Relaxed structures: Ti4AlC2Sb

In Ti4AlC2Sb, one Al atom in 4 was replaced by Ga, Ge or Sn. All runs used one cell of 32 atoms, in which the atoms and the lattice relaxed.

Ga substituting for Al in Ti4AlC2Sb (P-6m2), 1 in 4, relaxed in PBEsol (VASP):
{"group": "P-6m2", "cell": {"a": 6.235, "c": 13.375}, "sites": [["Al", "3j", 0.0024, 0.5012, 0], ["C", "2i", "2/3", "1/3", 0.249], ["C", "6n", 0.1665, 0.333, 0.2493], ["Ga", "1a", 0, 0, 0], ["Sb", "1d", "1/3", "2/3", 0.5], ["Sb", "3k", 0.3334, 0.1667, 0.5], ["Ti", "2g", 0, 0, 0.3326], ["Ti", "2h", "1/3", "2/3", 0.1667], ["Ti", "6n", 0.3327, 0.1664, 0.1656], ["Ti", "6n", 0.5002, 0.0005, 0.3326]]}

Ge substituting for Al in Ti4AlC2Sb (P-6m2), 1 in 4, relaxed in PBEsol (VASP):
{"group": "P-6m2", "cell": {"a": 6.235, "c": 13.32}, "sites": [["Al", "3j", 0.0056, 0.5028, 0], ["C", "2i", "2/3", "1/3", 0.248], ["C", "6n", 0.1662, 0.3324, 0.2486], ["Ge", "1a", 0, 0, 0], ["Sb", "1d", "1/3", "2/3", 0.5], ["Sb", "3k", 0.3333, 0.1667, 0.5], ["Ti", "2g", 0, 0, 0.3322], ["Ti", "2h", "1/3", "2/3", 0.1663], ["Ti", "6n", 0.3326, 0.1663, 0.1638], ["Ti", "6n", 0.5005, 0.001, 0.3321]]}

Sn substituting for Al in Ti4AlC2Sb (P-6m2), 1 in 4, relaxed in PBEsol (VASP):
{"group": "P-6m2", "cell": {"a": 6.252, "c": 13.43}, "sites": [["Al", "3j", 0.0004, 0.5002, 0], ["C", "2i", "2/3", "1/3", 0.2518], ["C", "6n", 0.1666, 0.3332, 0.2506], ["Sb", "1d", "1/3", "2/3", 0.5], ["Sb", "3k", 0.3331, 0.1666, 0.5], ["Sn", "1a", 0, 0, 0], ["Ti", "2g", 0, 0, 0.3333], ["Ti", "2h", "1/3", "2/3", 0.1678], ["Ti", "6n", 0.0004, 0.5002, 0.3339], ["Ti", "6n", 0.3363, 0.1681, 0.1683]]}
